Relaxed structures: Ge2SbGaTe5

One point defect at a time was put into Ge2SbGaTe5: Te-on-Ga antisite; Sb vacancy. The perfect cell has 36 atoms. Its lattice was held, and the atoms relaxed.

A neutral Sb vacancy in Ge2SbGaTe5 (P3m1), 36-atom cell, relaxed in rev-vdW-DF2 (VASP):
{"group": "P3m1", "cell": {"a": 8.39, "c": 16.769}, "sites": [["Ga", "1a", 0, 0, 0.6779], ["Ga", "3d", 0.5017, 0.0034, 0.6743], ["Ge", "1b", "1/3", "2/3", 0.1126], ["Ge", "1c", "2/3", "1/3", 0.8918], ["Ge", "3d", 0.1681, 0.3362, 0.8896], ["Ge", "3d", 0.3274, 0.1637, 0.1059], ["Sb", "3d", 0.5054, 0.0109, 0.3391], ["Te", "1a", 0, 0, 0.9878], ["Te", "1b", "1/3", "2/3", 0.4368], ["Te", "1b", "1/3", "2/3", 0.7829], ["Te", "1c", "2/3", "1/3", 0.1993], ["Te", "1c", "2/3", "1/3", 0.5865], ["Te", "3d", 0.1643, 0.3287, 0.1996], ["Te", "3d", 0.1666, 0.3331, 0.5907], ["Te", "3d", 0.3163, 0.1581, 0.4323], ["Te", "3d", 0.3318, 0.1659, 0.7824], ["Te", "3d", 0.5009, 0.0017, 0.9861]]}
